Pt4Mg5Ga (C2/m)

Pt4Mg5Ga was derived from Pt2In3 (P-3m1) by replacing In by Mg, then replacing 16.7% of the Mg by Ga in an ordered pattern.

How was it computed?
r2SCAN: meta-GGA DFT (our DFT code), gave the structure
HSE06: hybrid DFT (our DFT code), relaxed for itself
PBEsol: plane-wave DFT (our DFT code), relaxed for itself
HSE12s+SOC: hybrid DFT (our DFT code), at the r2SCAN geometry

Computing times, on virtual CPUs of a shared AMD EPYC server
Method | k-points | One run
r2SCAN (our DFT code) | 7×7×7 | 2.3 min on 1 CPU
r2SCAN (VASP) | 7×7×7 | not given
PBEsol (our DFT code) | 7×7×7 | 74 s on 1 CPU
r2SCAN+SOC (our DFT code) | 7×7×7 | 1.8 min on 4 CPUs
HSE12s+SOC (our DFT code) | 7×7×7 | 7.2 min on 16 CPUs
HSE06 (our DFT code) | 7×7×7 | 52 s on 12 CPUs
One run is the wall time to compute the 10-atom cell from scratch, at fixed geometry with those k-points, plus any analysis of its bands, orbitals and charges, which differs between methods.

HSE06 tends to make a metal's bands too wide and its moments too large, so a GGA is often nearer to measurement. HSE12s+SOC tends to make a metal's bands too wide and its moments too large, so a GGA is often nearer to measurement. HSE12s is a refit of the screened hybrid HSE06, with more exact exchange of half the range. The density of states is a broadened average over interpolated bands, and can be 20% or more from the value at the Fermi level itself.

Where are the atoms?
Monoclinic, C2/m (No. 12), with a = 13.230 Å, b = 4.377 Å, c = 7.563 Å, β = 124.8°
Ga 2a (0, 0, 0)
Mg 2d (0, 1/2, 1/2), 4i (0.1750, 0, 0.507), 4i (0.6780, 0, 0.012)
Pt 4i (0.5753, 0, 0.235), 4i (0.0747, 0, 0.751)

What is known of its stability?
At 0 K, the machine-learned potential PET-OMat-S finds no imaginary vibration in a supercell of 20 atoms. Its r2SCAN energy of mixing from Pt2Mg3 and Pt2Ga3 in the P-3m1 structure is −15 meV/atom.

What does the calculation predict?
Property | Method and value
Formation energy (eV/atom) | r2SCAN gives −0.745, HSE06 gives −0.790, PBEsol gives −0.659
Volume per atom (Å³) | r2SCAN gives 17.99, HSE06 gives 18.10, PBEsol gives 17.87
Density of states within 0.4 eV of E_F (states/eV per atom) | r2SCAN gives 0.39, HSE06 gives 0.35, PBEsol gives 0.41, HSE12s+SOC gives 0.35

It has no band gap in r2SCAN. It has none in HSE12s+SOC or HSE06 either.